WAsBr (P3m1)

WAsBr was built from WAsCl (P63mc; itself made from WS2 by substitution) by replacing Cl by Br, then rearranging the Br and As atoms into a pattern of space group P3m1.

How was it computed?
Structure relaxed by PBE+D3(BJ) in the program GPAW. Relaxed separately: optB86b-vdW (VASP).

Computing times, on virtual CPUs of a shared server
Method | k-points | One run
PBE+D3(BJ) (GPAW) | 11×11×1 | 1.9 min on 4 CPUs
optB86b-vdW (VASP) | 11×11×1 | not given
MS2 (GPAW) | 11×11×1 | 5.3 min on 6 CPUs
One run is the wall time to compute the 12-atom cell from scratch, at fixed geometry with those k-points, plus any analysis of its bands, orbitals and charges, which differs between methods.

A machine-learned potential finds that this structure, once disturbed, distorts and gains at least 79 meV per atom. The density of states is a broadened average over interpolated bands, and can be 20% or more from the value at the Fermi level itself. The formation energy's elemental references include the Br2 molecule.

What does the calculation predict?
Property | Method and value
Formation energy (eV/atom) | PBE+D3(BJ) gives 0.056, optB86b-vdW gives 0.013
Volume per atom (Å³) | PBE+D3(BJ) gives 19.43, optB86b-vdW gives 20.11
Density of states within 0.4 eV of E_F (states/eV per atom) | PBE+D3(BJ) gives 0.45, optB86b-vdW gives 0.47

It has no band gap in PBE+D3(BJ), and the states at the Fermi level are mainly W d.

What is known of its stability?
In PBE+D3(BJ) another ordering, of space group P63mc, lies 134 meV/atom lower.

Where are the atoms?
The crystal is trigonal, P3m1 (No. 156), with a = 3.195 Å, c = 26.387 Å. Its sites are Br 1b (1/3, 2/3, 0.1978), 1b (1/3, 2/3, 0.6927), 1c (2/3, 1/3, 0.4453), 1b (1/3, 2/3, 0.0525); As 1c (2/3, 1/3, 0.9432), 1b (1/3, 2/3, 0.5566), 1c (2/3, 1/3, 0.3092), 1c (2/3, 1/3, 0.8047); W 1b (1/3, 2/3, 0.3756), 1b (1/3, 2/3, 0.8743), 1c (2/3, 1/3, 0.1251), 1c (2/3, 1/3, 0.6230).